Trigonal V2NbBC2 from first principles

This crystal was derived from Ta2NbC3 (P-3m1; itself made from TaC by substitution) by replacing Ta by V, then replacing 33.3% of the C by B in an ordered pattern.

Structure relaxed by PBE in the program VASP. Relaxed separately: the machine-learned potential MACE-MPA-0 and r2SCAN (our DFT code).

Computing times, on virtual CPUs of a shared Intel Xeon (Granite Rapids) server
Method | k-points | One run
PBE (VASP) | 14×14×5 | not given
r2SCAN (our DFT code) | 14×14×5 | 32 s on 1 CPU
MACE-MPA-0 | n/a | under 1 s on 1 CPU
One run is the wall time to compute the 6-atom cell from scratch, at fixed geometry with those k-points, plus any analysis of its bands, orbitals and charges, which differs between methods.

The density of states is a broadened average over interpolated bands, and can be 20% or more from the value at the Fermi level itself. The formation energy's elemental references include diamond-cubic C.

Property | Method and value
Formation energy (eV/atom) | PBE gives −0.466, MACE-MPA-0 gives −0.451, r2SCAN gives −0.536
Volume per atom (Å³) | PBE gives 10.07, MACE-MPA-0 gives 10.05, r2SCAN gives 10.01
Bulk modulus (GPa) | MACE-MPA-0 gives 297
Density of states within 0.4 eV of E_F (states/eV per atom) | PBE gives 0.51, r2SCAN gives 0.47

It has no band gap in PBE, and the states at the Fermi level are mainly V d.

At 0 K, MACE-MPA-0 finds no imaginary vibration in a supercell of 24 atoms. Its PBE energy of mixing from V2NbC3 and V2NbB3 in the P-3m1 structure is +18 meV/atom.

{"space_group": "P3m1 (No. 156)", "abc_angstrom": [3.061, 3.061, 7.448], "angles": [90, 90, 120], "sites": [["B", "1b", 0.3333, 0.6667, 0.1824], ["C", "1a", 0, 0, 0.5004], ["C", "1c", 0.6667, 0.3333, 0.8176], ["Nb", "1a", 0, 0, 0.993], ["V", "1b", 0.3333, 0.6667, 0.657], ["V", "1c", 0.6667, 0.3333, 0.3495]]}